Relaxed structures: GaAl5P3As3

The amount of S in GaAl5P3As3 was varied, by putting it in place of one As atom (site 1 of 3) in cells of 48 and 24 atoms. In each cell the atoms and the lattice relaxed.

GaAl5P3As3 (P3m1), relaxed in WC (GPAW):
{"group": "P3m1", "cell": {"a": 3.943, "c": 19.33}, "sites": [["Al", "1a", 0, 0, 0.0009], ["Al", "1b", "1/3", "2/3", 0.334], ["Al", "1b", "1/3", "2/3", 0.8293], ["Al", "1c", "2/3", "1/3", 0.1624], ["Al", "1c", "2/3", "1/3", 0.6675], ["As", "1b", "1/3", "2/3", 0.4609], ["As", "1b", "1/3", "2/3", 0.9564], ["As", "1c", "2/3", "1/3", 0.2896], ["Ga", "1a", 0, 0, 0.5059], ["P", "1a", 0, 0, 0.1236], ["P", "1a", 0, 0, 0.629], ["P", "1c", "2/3", "1/3", 0.7904]]}

S substituting for As (site 1 of 3) in GaAl5P3As3 (P3m1), 8.33% S, relaxed in r2SCAN (VASP):
{"group": "P3m1", "cell": {"a": 7.865, "c": 19.209}, "sites": [["Al", "1a", 0, 0, 0.3342], ["Al", "1a", 0, 0, 0.8293], ["Al", "1b", "1/3", "2/3", 0.0019], ["Al", "1c", "2/3", "1/3", 0.1599], ["Al", "1c", "2/3", "1/3", 0.667], ["Al", "3d", 0.1658, 0.3316, 0.6679], ["Al", "3d", 0.167, 0.3339, 0.1628], ["Al", "3d", 0.3365, 0.1683, 0.0005], ["Al", "3d", 0.5004, 0.0007, 0.3338], ["Al", "3d", 0.5006, 0.0012, 0.8284], ["As", "1a", 0, 0, 0.4613], ["As", "1c", "2/3", "1/3", 0.2881], ["As", "3d", 0.0002, 0.5001, 0.4613], ["As", "3d", 0.0021, 0.5011, 0.9557], ["As", "3d", 0.1666, 0.3331, 0.2899], ["Ga", "1b", "1/3", "2/3", 0.5069], ["Ga", "3d", 0.3332, 0.1666, 0.5058], ["P", "1b", "1/3", "2/3", 0.1241], ["P", "1b", "1/3", "2/3", 0.6306], ["P", "1c", "2/3", "1/3", 0.7904], ["P", "3d", 0.1659, 0.3318, 0.7922], ["P", "3d", 0.3303, 0.1652, 0.1225], ["P", "3d", 0.3332, 0.1666, 0.6289], ["S", "1a", 0, 0, 0.9572]]}

S substituting for As (site 1 of 3) in GaAl5P3As3 (P3m1), 8.33% S, relaxed in PBEsol (VASP):
{"group": "P3m1", "cell": {"a": 7.866, "c": 19.206}, "sites": [["Al", "1a", 0, 0, 0.3348], ["Al", "1a", 0, 0, 0.8289], ["Al", "1b", "1/3", "2/3", 0.0021], ["Al", "1c", "2/3", "1/3", 0.1595], ["Al", "1c", "2/3", "1/3", 0.6665], ["Al", "3d", 0.1656, 0.3313, 0.6677], ["Al", "3d", 0.167, 0.334, 0.1628], ["Al", "3d", 0.3354, 0.1677, 0.0003], ["Al", "3d", 0.5005, 0.001, 0.3342], ["Al", "3d", 0.5005, 0.0011, 0.8278], ["As", "1a", 0, 0, 0.4621], ["As", "1c", "2/3", "1/3", 0.2878], ["As", "3d", 0, 0.5, 0.4619], ["As", "3d", 0.0024, 0.5012, 0.9552], ["As", "3d", 0.1665, 0.3331, 0.2901], ["Ga", "1b", "1/3", "2/3", 0.5072], ["Ga", "3d", 0.3336, 0.1668, 0.5063], ["P", "1b", "1/3", "2/3", 0.1243], ["P", "1b", "1/3", "2/3", 0.6307], ["P", "1c", "2/3", "1/3", 0.7899], ["P", "3d", 0.1661, 0.3322, 0.7919], ["P", "3d", 0.3301, 0.165, 0.1224], ["P", "3d", 0.3332, 0.1666, 0.629], ["S", "1a", 0, 0, 0.9567]]}

S substituting for As (site 1 of 3) in GaAl5P3As3 (P3m1), 8.33% S, relaxed in WC (GPAW):
{"group": "P3m1", "cell": {"a": 7.876, "c": 19.229}, "sites": [["Al", "1a", 0, 0, 0.3342], ["Al", "1a", 0, 0, 0.8295], ["Al", "1b", "1/3", "2/3", 0.0021], ["Al", "1c", "2/3", "1/3", 0.1592], ["Al", "1c", "2/3", "1/3", 0.6672], ["Al", "3d", 0.1657, 0.3315, 0.6683], ["Al", "3d", 0.167, 0.3339, 0.1625], ["Al", "3d", 0.3356, 0.1678, 0.0003], ["Al", "3d", 0.5005, 0.001, 0.3336], ["Al", "3d", 0.5006, 0.0011, 0.8281], ["As", "1a", 0, 0, 0.4613], ["As", "1c", "2/3", "1/3", 0.2874], ["As", "3d", 0.0001, 0.5, 0.4611], ["As", "3d", 0.0025, 0.5012, 0.9555], ["As", "3d", 0.1665, 0.3331, 0.2897], ["Ga", "1b", "1/3", "2/3", 0.507], ["Ga", "3d", 0.3335, 0.1667, 0.5062], ["P", "1b", "1/3", "2/3", 0.1242], ["P", "1b", "1/3", "2/3", 0.6314], ["P", "1c", "2/3", "1/3", 0.7904], ["P", "3d", 0.166, 0.3319, 0.7924], ["P", "3d", 0.3301, 0.165, 0.1223], ["P", "3d", 0.3332, 0.1666, 0.6298], ["S", "1a", 0, 0, 0.957]]}
